Relaxed structures: Pd3Au3Cu2

Films of Pd3Au3Cu2 with (100) faces were cut to different thicknesses. Each has the bulk's composition, and bare surfaces. Indices refer to the conventional cell of the ordered crystal (Immm). On the tetragonal axes of the simpler crystal in which Pd and Au aren't told apart, (100) is of the type {110}. The in-plane lattice was held at the bulk's, and all atoms relaxed.

Pd3Au3Cu2 (Immm), relaxed in PBEsol:
{"group": "Immm", "cell": {"a": 3.917, "b": 3.992, "c": 14.974}, "sites": [["Au", "2c", 0, 0, 0.5], ["Au", "4j", 0, 0.5, 0.3649], ["Cu", "4i", 0, 0, 0.2505], ["Pd", "2a", 0, 0, 0], ["Pd", "4j", 0, 0.5, 0.1352]]}

The (100) surface of Pd3Au3Cu2 (Immm), 3.9 Å film, relaxed in r2SCAN:
16
Lattice="15.0868 0 0 0 4.0301 0 0 0 14.9542" pbc="T T F"
Au 2.044 0 6.483
Pd 5.446 0 6.534
Pd 9.64 0 6.534
Au 13.042 0 6.483
Au 0 2.015 6.542
Cu 3.764 2.015 6.537
Pd 7.543 2.015 6.538
Cu 11.323 2.015 6.537
Pd 0 0 8.416
Cu 3.779 0 8.417
Au 7.543 0 8.412
Cu 11.307 0 8.417
Pd 2.097 2.015 8.42
Pd 12.99 2.015 8.42
Au 5.499 2.015 8.472
Au 9.588 2.015 8.472

The (100) surface of Pd3Au3Cu2 (Immm), 3.9 Å film, relaxed in PBEsol:
16
Lattice="14.9735 0 0 0 3.9918 0 0 0 14.9542" pbc="T T F"
Au 2.021 0 6.461
Au 12.952 0 6.461
Au 0 1.996 6.481
Pd 5.459 0 6.571
Pd 9.514 0 6.571
Cu 3.754 1.996 6.556
Pd 7.487 1.996 6.582
Cu 11.219 1.996 6.556
Pd 0 0 8.372
Cu 3.733 0 8.398
Cu 11.241 0 8.398
Pd 2.028 1.996 8.383
Pd 12.946 1.996 8.383
Au 7.487 0 8.473
Au 5.466 1.996 8.493
Au 9.508 1.996 8.493

The (100) surface of Pd3Au3Cu2 (Immm), 5.9 Å film, relaxed in r2SCAN:
24
Lattice="15.0868 0 0 0 4.0301 0 0 0 16.9083" pbc="T T F"
Au 2.077 0 6.502
Pd 5.471 0 6.496
Pd 9.616 0 6.496
Au 13.01 0 6.502
Au 0 2.015 6.499
Pd 7.543 2.015 6.48
Cu 3.782 2.015 6.577
Cu 11.305 2.015 6.577
Pd 0 0 8.454
Cu 3.819 0 8.454
Au 7.543 0 8.454
Cu 11.268 0 8.454
Pd 2.03 2.015 8.454
Au 5.56 2.015 8.454
Au 9.527 2.015 8.454
Pd 13.057 2.015 8.454
Cu 3.782 2.015 10.331
Cu 11.305 2.015 10.331
Au 2.077 0 10.406
Pd 5.471 0 10.412
Pd 9.616 0 10.412
Au 13.01 0 10.406
Au 0 2.015 10.409
Pd 7.543 2.015 10.428

The (100) surface of Pd3Au3Cu2 (Immm), 5.9 Å film, relaxed in PBEsol:
24
Lattice="14.9735 0 0 0 3.9918 0 0 0 16.9083" pbc="T T F"
Au 2.046 0 6.519
Pd 5.465 0 6.511
Pd 9.509 0 6.511
Au 12.928 0 6.519
Au 0 1.996 6.513
Pd 7.487 1.996 6.486
Cu 3.757 1.996 6.583
Cu 11.217 1.996 6.583
Pd 0 0 8.454
Cu 3.792 0 8.454
Au 7.487 0 8.454
Cu 11.182 0 8.454
Pd 2.01 1.996 8.454
Au 5.524 1.996 8.454
Au 9.449 1.996 8.454
Pd 12.963 1.996 8.454
Cu 3.757 1.996 10.325
Cu 11.217 1.996 10.325
Au 2.046 0 10.39
Pd 5.465 0 10.397
Pd 9.509 0 10.397
Au 12.928 0 10.39
Au 0 1.996 10.395
Pd 7.487 1.996 10.422

The (100) surface of Pd3Au3Cu2 (Immm), 7.8 Å film, relaxed in r2SCAN:
32
Lattice="15.0868 0 0 0 4.0301 0 0 0 18.8625" pbc="T T F"
Au 2.087 0 6.463
Pd 5.456 0 6.524
Pd 9.631 0 6.524
Au 13 0 6.463
Au 0 2.015 6.453
Cu 3.78 2.015 6.549
Pd 7.543 2.015 6.521
Cu 11.306 2.015 6.549
Pd 0 0 8.391
Au 7.543 0 8.449
Pd 2.038 2.015 8.419
Pd 13.049 2.015 8.419
Cu 3.788 0 8.463
Cu 11.299 0 8.463
Au 5.524 2.015 8.468
Au 9.563 2.015 8.468
Au 2.019 0 10.395
Pd 5.506 0 10.444
Pd 9.581 0 10.444
Au 13.067 0 10.395
Au 0 2.015 10.414
Cu 3.755 2.015 10.4
Cu 11.331 2.015 10.4
Pd 7.543 2.015 10.472
Pd 0 0 12.342
Cu 3.763 0 12.314
Cu 11.324 0 12.314
Pd 2.087 2.015 12.338
Pd 12.999 2.015 12.338
Au 7.543 0 12.409
Au 5.457 2.015 12.4
Au 9.63 2.015 12.4

The (100) surface of Pd3Au3Cu2 (Immm), 7.8 Å film, relaxed in PBEsol:
32
Lattice="14.9735 0 0 0 3.9918 0 0 0 18.8625" pbc="T T F"
Au 2.056 0 6.483
Au 12.918 0 6.483
Au 0 1.996 6.465
Pd 7.487 1.996 6.545
Pd 5.457 0 6.553
Pd 9.516 0 6.553
Cu 3.764 1.996 6.569
Cu 11.21 1.996 6.569
Pd 0 0 8.39
Pd 2.015 1.996 8.418
Pd 12.958 1.996 8.418
Cu 3.762 0 8.463
Au 7.487 0 8.476
Cu 11.211 0 8.463
Au 5.491 1.996 8.483
Au 9.482 1.996 8.483
Au 1.995 0 10.379
Pd 5.472 0 10.445
Pd 9.502 0 10.445
Au 12.978 0 10.379
Au 0 1.996 10.387
Cu 3.725 1.996 10.399
Cu 11.249 1.996 10.399
Pd 7.487 1.996 10.473
Pd 0 0 12.318
Cu 3.723 0 12.293
Cu 11.25 0 12.293
Pd 2.029 1.996 12.31
Pd 12.944 1.996 12.31
Au 7.487 0 12.397
Au 5.431 1.996 12.38
Au 9.542 1.996 12.38

The (100) surface of Pd3Au3Cu2 (Immm), 9.8 Å film, relaxed in r2SCAN:
40
Lattice="15.0868 0 0 0 4.0301 0 0 0 20.8167" pbc="T T F"
Au 2.066 0 6.466
Pd 5.454 0 6.492
Pd 9.633 0 6.492
Au 13.021 0 6.466
Au 0 2.015 6.473
Cu 3.761 2.015 6.536
Pd 7.543 2.015 6.486
Cu 11.326 2.015 6.536
Pd 0 0 8.425
Cu 3.787 0 8.44
Au 7.543 0 8.407
Cu 11.3 0 8.44
Pd 2.041 2.015 8.439
Au 5.515 2.015 8.442
Au 9.571 2.015 8.442
Pd 13.046 2.015 8.439
Au 2.05 0 10.408
Pd 5.498 0 10.408
Pd 9.588 0 10.408
Au 13.037 0 10.408
Au 0 2.015 10.408
Cu 3.77 2.015 10.408
Pd 7.543 2.015 10.408
Cu 11.317 2.015 10.408
Pd 0 0 12.392
Cu 3.787 0 12.377
Au 7.543 0 12.409
Cu 11.3 0 12.377
Pd 2.041 2.015 12.377
Au 5.515 2.015 12.375
Au 9.571 2.015 12.375
Pd 13.046 2.015 12.377
Pd 5.454 0 14.325
Pd 9.633 0 14.325
Au 0 2.015 14.344
Cu 3.761 2.015 14.281
Pd 7.543 2.015 14.33
Cu 11.326 2.015 14.281
Au 2.066 0 14.35
Au 13.021 0 14.35

The (100) surface of Pd3Au3Cu2 (Immm), 9.8 Å film, relaxed in PBEsol:
40
Lattice="14.9735 0 0 0 3.9918 0 0 0 20.8167" pbc="T T F"
Au 2.033 0 6.498
Pd 5.452 0 6.522
Pd 9.522 0 6.522
Au 12.941 0 6.498
Au 0 1.996 6.503
Pd 7.487 1.996 6.512
Cu 3.737 1.996 6.559
Cu 11.236 1.996 6.559
Pd 0 0 8.443
Cu 3.759 0 8.447
Au 7.487 0 8.435
Cu 11.215 0 8.447
Pd 2.017 1.996 8.451
Au 5.481 1.996 8.455
Au 9.492 1.996 8.455
Pd 12.957 1.996 8.451
Au 2.028 0 10.408
Pd 5.464 0 10.408
Pd 9.509 0 10.408
Au 12.945 0 10.408
Au 0 1.996 10.408
Cu 3.74 1.996 10.408
Pd 7.487 1.996 10.408
Cu 11.234 1.996 10.408
Pd 0 0 12.374
Cu 3.759 0 12.37
Au 7.487 0 12.382
Cu 11.215 0 12.37
Pd 2.017 1.996 12.365
Au 5.481 1.996 12.361
Au 9.492 1.996 12.361
Pd 12.957 1.996 12.365
Au 2.033 0 14.319
Pd 5.452 0 14.295
Pd 9.522 0 14.295
Au 12.941 0 14.319
Au 0 1.996 14.314
Cu 3.737 1.996 14.257
Pd 7.487 1.996 14.304
Cu 11.236 1.996 14.257
